Computed properties of Ni6SnPb (Cmmm)

Ni6SnPb was built from Ni3Sn (I4/mmm) by replacing 50% of the Sn by Pb in an ordered pattern.

How was it computed?
r2SCAN: meta-GGA DFT (our DFT code), gave the structure
HSE06: hybrid DFT (our DFT code), relaxed for itself
PBEsol: plane-wave DFT (our DFT code), relaxed for itself

Computing times, on virtual CPUs of a shared Intel Xeon server
Method | k-points | One run
r2SCAN (our DFT code) | 9×9×7 | 2.1 min on 1 CPU
PBEsol (our DFT code) | 9×9×7 | 77 s on 1 CPU
TM (VASP) | 9×9×7 | not given
r2SCAN (our DFT code, second run) | 9×9×7 | 65 s on 1 CPU
HSE06 (our DFT code) | 7×7×6 | 61 s on 6 CPUs
HISS+SOC (our DFT code) | 7×7×6 | 3.8 min on 16 CPUs
One run is the wall time to compute the 8-atom cell from scratch, at fixed geometry with those k-points, plus any analysis of its bands, orbitals and charges, which differs between methods.

The properties listed below are for a state with no moment on Ni. HSE06 tends to make a metal's bands too wide and its moments too large, so a GGA is often nearer to measurement. The density of states is a broadened average over interpolated bands, and can be 20% or more from the value at the Fermi level itself.

Where are the atoms?
The crystal is orthorhombic (Cmmm). Its primitive cell in extended XYZ format, in Å:
8
Lattice="-4.4715 -0.0075 -0.0001 -1.2519 4.2927 0.0001 0.0001 0.0001 -5.3867" pbc="T T T"
Ni 0 0 0
Ni -2.862 2.143 -2.693
Ni -0.626 2.146 -4.005
Ni -2.236 -0.004 -1.382
Ni -2.236 -0.004 -4.005
Ni -0.626 2.146 -1.382
Pb -2.862 2.143 0
Sn 0 0 -2.693

What does the calculation predict?
Formation energy (eV/atom): r2SCAN gives 0.048, HSE06 gives −0.006, PBEsol gives −0.028
Volume per atom (Å³): r2SCAN gives 12.93, HSE06 gives 12.88, PBEsol gives 12.79
Bulk modulus (GPa): HSE06 gives 171, PBEsol gives 180
Density of states within 0.4 eV of E_F (states/eV per atom): r2SCAN gives 0.93, HSE06 gives 0.44, PBEsol gives 0.96
Shear modulus (GPa): HSE06 gives 56, PBEsol gives 60
Debye temperature from elasticity (K): HSE06 gives 323, PBEsol gives 334

It has no band gap in r2SCAN, and the states at the Fermi level are mainly Ni d. It has none in HSE06 or HISS+SOC either.

What is known of its stability?
At 0 K, r2SCAN finds no imaginary vibration at the zone centre. In r2SCAN it is unstable against its elements.